AlGa3P2Sb2 (C2)

AlGa3P2Sb2 was modelled from Al2PSb (I-42d) by replacing 75% of the Al by Ga in an ordered pattern.

We optimised the atoms and lattice with plane-wave HSE06 in our DFT code, keeping the symmetry. For comparison we relaxed it with r2SCAN (our DFT code) and the machine-learned potential PET-OMAD-S+D3(BJ).

Computing times, on virtual CPUs of a shared AMD EPYC server
Method | k-points | One run
HSE06 (our DFT code) | 4×4×4 | 1.7 min on 2 CPUs
r2SCAN (our DFT code) | 6×6×6 | 1.9 min on 1 CPU
MS2 (VASP) | 6×6×6 | not given
PET-OMAD-S+D3(BJ) | n/a | under 1 s on 1 CPU
One run is the wall time to compute the 8-atom cell from scratch, at fixed geometry with those k-points, plus any analysis of its bands, orbitals and charges, which differs between methods. Semilocal runs correct the energies, forces and stresses of HSE06 (our DFT code) for a coarse k-mesh, and a single run's time leaves them out.

Spin-orbit coupling is left out of the properties listed below, though the crystal holds Sb. The formation energy's elemental references include orthorhombic P. The hardness isn't simulated, but is estimated as 0.151 times the shear modulus, by Teter's empirical rule. In tests on known covalent crystals, that was typically within 20% of the measured hardness, and at times 50% off. It leaves out the hardening of real samples by alloying, dopants and other defects.

Property | HSE06 | r2SCAN | PET-OMAD-S+D3(BJ)
Band gap (eV) | 1.61 | 1.25 | n/a
Formation energy (eV/atom) | −0.378 | −0.372 | −0.210
Volume per atom (Å³) | 24.31 | 24.25 | 23.18
Bulk modulus (GPa) | n/a | n/a | 68
Vickers hardness estimate (GPa) | n/a | n/a | 5.5

In HSE06 the gap is indirect. LDA in the program Quantum ESPRESSO disagrees on the band gap, giving 0.79 eV.

At 0 K, HSE06 finds no imaginary vibration at the zone centre.

The crystal is monoclinic (C2). Its primitive cell in POSCAR format:
AlGa3P2Sb2
1.0
-2.9052 2.9024 5.7614
2.9052 -2.9065 5.7635
2.9052 2.9065 -5.7635
Ga Al P Sb
3 1 2 2
Direct
0.589 0.6245 0.4636
0.375 0.8378 0.9628
0.161 0.1246 0.5355
0.875 0.4139 0.0389
0.2503 0.7503 0.5001
0.4997 0.4998 0
0.7492 0.2491 0.4991
0.0008 0.9999 0.9999